Trigonal YScGa2O6 from first principles

This crystal was modelled from YInO3 (R32; itself made from In2O3 by substitution) by replacing In by Ga, then replacing 50% of the Y by Sc in an ordered pattern.

The geometry is from PBEsol (420 eV cutoff) under symmetry constraints. Single-point runs followed with the hybrid HSEsol. Values from the machine-learned potential MACE-MPA-0 and r2SCAN follow a separate relaxation.

Computing times, on virtual CPUs of a shared Intel Xeon (Granite Rapids) server
Method | k-points | One run
PBEsol | 6×6×6 | 73 s on 1 CPU
r2SCAN | 6×6×6 | 37 s on 1 CPU
HSEsol | 4×4×4 | 1.8 min on 2 CPUs
MACE-MPA-0 | n/a | under 1 s on 1 CPU
One run is the wall time to compute the 10-atom cell from scratch, at fixed geometry with those k-points, plus any analysis of its bands, orbitals and charges, which differs between methods.

The crystal is trigonal, R3 (No. 146, hexagonal axes), with a = 5.263 Å, c = 14.007 Å. Its sites are O 9b (0.0361, 0.6291, 0.1656), 9b (0.3413, 0.0151, 0.3300); Sc 3a (0, 0, 0.8983); Y 3a (0, 0, 0.1172); Ga 3a (0, 0, 0.6034), 3a (0, 0, 0.3942). Y has 6 O at 2.16 to 2.39 Å; Sc has 6 O at 2.01 to 2.18 Å; Ga has 6 O at 1.97 to 2.08 Å.

Property | PBEsol | HSEsol | MACE-MPA-0 | r2SCAN
Band gap (eV) | 3.51 | 5.21 | n/a | 4.25
Formation energy (eV/atom) | −2.699 | n/a | −2.765 | −2.880
Volume per atom (Å³) | 11.20 | n/a | 11.66 | 11.24
Bulk modulus (GPa) | 180 | n/a | 162 | 187
Harmonic-mean electron mass (m_e) | 0.387 | n/a | n/a | 0.418
Shear modulus (GPa) | 73 | n/a | 66 | 78
Debye temperature from elasticity (K) | 545 | n/a | 522 | 562

In PBEsol the gap is indirect; the valence edge is mainly O p.

At 0 K, PBEsol finds no imaginary vibration at the zone centre. Its PBEsol energy of mixing from YGaO3 and ScGaO3 in the R32 structure is −13 meV/atom.